Ba2La2Te3S (Cm)

This crystal was modelled from BaLaTe2 (R-3m) by replacing 25% of the Te by S in an ordered pattern.

How was it computed?
The DFT code relaxed the cell in r2SCAN, with the DFT code's soft PAW datasets, plane waves to 500 eV, Gaussian smearing of 0.1 eV. A copy was also relaxed with PBEsol and the machine-learned potential PET-OMAD-S.

Computing times, on virtual CPUs of a shared AMD EPYC server
Method | k-points | One run
r2SCAN | 9×5×9 | 2.8 min on 2 CPUs
PBEsol | 9×5×9 | 3.3 min on 1 CPU
PET-OMAD-S | n/a | under 1 s on 1 CPU
One run is the wall time to compute the 8-atom cell from scratch, at fixed geometry with those k-points, plus any analysis of its bands, orbitals and charges, which differs between methods.

The formation energy's elemental references include the S8 molecule. The density of states is a broadened average over interpolated bands, and can be 20% or more from the value at the Fermi level itself.

Where are the atoms?
The crystal is monoclinic, Cm (No. 8), with a = 15.736 Å, b = 4.601 Å, c = 8.022 Å, β = 99.9°. Its sites are S 2a (0.6381, 0, 0.879); Te 2a (0.1336, 0, 0.379), 2a (0.8571, 0, 0.621), 2a (0.3724, 0, 0.122); Ba 2a (0.0115, 0, 0.987), 2a (0.5027, 0, 0.518); La 2a (0.7452, 0, 0.227), 2a (0.2394, 0, 0.767).

What does the calculation predict?
Formation energy (eV/atom): r2SCAN gives −2.038, PBEsol gives −1.776, PET-OMAD-S gives −1.652
Volume per atom (Å³): r2SCAN gives 35.76, PBEsol gives 34.00, PET-OMAD-S gives 34.04
Bulk modulus (GPa): PBEsol gives 49, PET-OMAD-S gives 47
Density of states within 0.4 eV of E_F (states/eV per atom): r2SCAN gives 0.49, PBEsol gives 0.49
Shear modulus (GPa): PBEsol gives 26, PET-OMAD-S gives 23
Debye temperature from elasticity (K): PBEsol gives 213, PET-OMAD-S gives 202

It has no band gap in r2SCAN.

What is known of its stability?
At 0 K, r2SCAN finds no imaginary vibration at the zone centre. Its r2SCAN energy of mixing from BaLaTe2 and BaLaS2 in the R-3m structure is +30 meV/atom.